Computed properties of Fe4CoPdNi2 (Amm2)

The starting structure is that of CoFe (Pm-3m), with 1/2 of the Co replaced by Ni and 1/4 of the Co replaced by Pd in one ordered arrangement.

PBEsol: plane-wave DFT, gave the structure
PET-OMat-S: machine-learned potential, relaxed for itself

Computing times, on virtual CPUs of a shared Intel Xeon (Granite Rapids) server
Method | k-points | One run
PBEsol | 10×9×9 | 1.8 min on 12 CPUs
PET-OMat-S | n/a | under 1 s on 1 CPU
One run is the wall time to compute the 8-atom cell from scratch, at fixed geometry with those k-points, plus any analysis of its bands, orbitals and charges, which differs between methods.

The density of states is a broadened average over interpolated bands, and can be 20% or more from the value at the Fermi level itself. Bulk Fe4CoPdNi2 was computed with parallel spins. At its relaxed geometry under PBEsol, one antiparallel start ends about 40 meV per magnetic atom higher, and no other order was tried. The k-mesh alone can make changes of about 3% in the density of states, so its trend here is hardly resolved.

The crystal is orthorhombic (Amm2). Its primitive cell in extended XYZ format, in Å:
8
Lattice="-4.1359 0 0 0 -2.5347 4.3743 0 2.5347 4.3743" pbc="T T T"
Fe 0 -1.28 2.49
Fe -2.068 -1.227 4.032
Fe 0 1.28 2.49
Fe -2.068 1.227 4.032
Co -2.068 0 6.296
Ni -2.068 0 1.881
Ni 0 0 4.69
Pd 0 0 0.336

Property | Method and value
Formation energy (eV/atom) | PBEsol gives 0.045, PET-OMat-S gives 0.019
Spin moment per atom (μB) | PBEsol gives 1.70
Volume per atom (Å³) | PBEsol gives 11.46, PET-OMat-S gives 11.96
Bulk modulus (GPa) | PET-OMat-S gives 151
Density of states at E_F (states/eV per atom) | PBEsol gives 0.96

It has no band gap in PBEsol.

At 0 K, PET-OMat-S finds no imaginary vibration in a supercell of 64 atoms. In PBEsol it is unstable against its elements.